Relaxed structures: MnZn

In MnZn, one Zn atom in 16 was replaced by Cu or Au. All runs used one cell of 32 atoms, in which the atoms and the lattice relaxed.

Cu substituting for Zn in MnZn (Pm-3m), 1 in 16, spin-polarized, relaxed in PBE (Quantum ESPRESSO):
{"group": "Fm-3m", "cell": {"a": 12.06}, "sites": [["Cu", "4b", 0, 0, 0.5], ["Mn", "32f", 0.1241, 0.1241, 0.3759], ["Mn", "32f", 0.1248, 0.1248, 0.1248], ["Zn", "4a", 0, 0, 0], ["Zn", "8c", 0.25, 0.25, 0.25], ["Zn", "24d", 0, 0.25, 0.25], ["Zn", "24e", 0, 0, 0.2509]]}

Au substituting for Zn in MnZn (Pm-3m), 1 in 16, spin-polarized, relaxed in PBE (Quantum ESPRESSO):
{"group": "F-43m", "cell": {"a": 12.131}, "sites": [["Au", "4b", 0, 0, 0.5], ["Mn", "16e", 0.125, 0.125, 0.125], ["Mn", "16e", 0.125, 0.125, 0.875], ["Mn", "16e", 0.1277, 0.1277, 0.3723], ["Mn", "16e", 0.1278, 0.1278, 0.6278], ["Zn", "4a", 0, 0, 0], ["Zn", "4c", 0.25, 0.25, 0.25], ["Zn", "4d", 0.25, 0.25, 0.75], ["Zn", "24f", 0, 0, 0.2509], ["Zn", "24g", 0.0001, 0.25, 0.25]]}
